MgCdC3 (P2/m)

MgCdC3 was built from Mg2C3 (C2/m) by making a 1 + 1 superlattice of Mg and Cd (010) planes.

VASP relaxed the cell in r2SCAN, with PBE PAW potentials (C, Mg, Cd), a 520 eV cutoff, Gaussian smearing of 0.1 eV. That geometry also served for the hybrid HSE06 (VASP) and the hybrid HSEsol (VASP). A copy was also relaxed with PBEsol (VASP).

Computing times, on virtual CPUs of a shared AMD EPYC server
Method | k-points | One run
r2SCAN (VASP) | 7×7×7 | 3.7 min on 2 CPUs
PBEsol (VASP) | 7×7×7 | 2.4 min on 1 CPU
HSEsol (VASP) | 4×4×4 | 9.7 min on 16 CPUs
HSE06 (VASP) | 4×4×4 | 11 min on 16 CPUs
One run is the wall time to compute the 10-atom cell from scratch, at fixed geometry with those k-points, plus any analysis of its bands, orbitals and charges, which differs between methods.

A machine-learned potential finds that this structure, once disturbed, distorts and gains at least 27 meV per atom. The formation energy's elemental references include diamond-cubic C. Optical values are for the mean permittivity over polarisations, from direct transitions, broadened by 0.1 eV or more, and lack excitons, local fields and phonons. They have a k-mesh of their own (10×10×10), which can leave them a few per cent off. The onset of absorption is not the band gap. In tests on known crystals, it was typically 23% too low in PBEsol and 8% too low in r2SCAN. HSEsol is HSE06's screened hybrid on PBEsol in place of PBE.

data_MgCdC3
_symmetry_space_group_name_H-M 'P2/m'
_symmetry_Int_Tables_number 10
_cell_length_a 5.187
_cell_length_b 4.705
_cell_length_c 5.24
_cell_angle_alpha 90
_cell_angle_beta 108.09
_cell_angle_gamma 90
loop_
_atom_site_label
_atom_site_fract_x
_atom_site_fract_y
_atom_site_fract_z
C1 0 0 0
C2 0.5 0.5 0
C3 0.2025 0 0.2285
C4 0.7071 0.5 0.227
Cd1 0.679 0 0.3048
Mg1 0.1733 0.5 0.304

In r2SCAN it is unstable against its elements.

Band gap (eV): r2SCAN gives 0.25, HSE06 gives 0.65, PBEsol gives 0.04, HSEsol gives 0.56
Formation energy (eV/atom): r2SCAN gives 0.493, PBEsol gives 0.633
Volume per atom (Å³): r2SCAN gives 12.16, PBEsol gives 11.96
Onset of strong absorption (10 per μm), in eV: r2SCAN gives 1.96, PBEsol gives 1.67
Reflectance at 589 nm (%): r2SCAN gives 37.7, PBEsol gives 36.7
Refractive index at 589 nm: r2SCAN gives 3.91, PBEsol gives 3.65

M11-L in the program VASP has no result, as it failed a test of convergence. LAK in the program VASP has no result, as its relaxation didn't settle in 14 steps.